Relaxed structures: BaTiO3

Biaxial strain was applied to BaTiO3 in the (0001) plane. Positive strain is tensile. The atoms and the rest of the lattice relaxed, so that the only stress is the imposed one.

BaTiO3 (R3m), -3% biaxial strain in the (0001) plane, relaxed in PBEsol (VASP):
{"group": "R3m", "cell": {"a": 5.488, "c": 7.038}, "sites": [["Ba", "3a", 0, 0, 0.0017], ["O", "9b", 0.0011, 0.5006, 0.0113], ["Ti", "3a", 0, 0, 0.4932]]}

BaTiO3 (R3m), -1.5% biaxial strain in the (0001) plane, relaxed in PBEsol (VASP):
{"group": "R3m", "cell": {"a": 5.573, "c": 6.993}, "sites": [["Ba", "3a", 0, 0, 0.0009], ["O", "9b", 0.0027, 0.5014, 0.0125], ["Ti", "3a", 0, 0, 0.4905]]}

BaTiO3 (R3m), +3% biaxial strain in the (0001) plane, other dimensions held, relaxed in PBEsol (VASP):
{"group": "R3m", "cell": {"a": 5.827, "c": 6.956}, "sites": [["Ba", "3a", 0, 0, 0.0032], ["O", "9b", 0.1719, 0.3438, 0.3164], ["Ti", "3a", 0, 0, 0.5186]]}
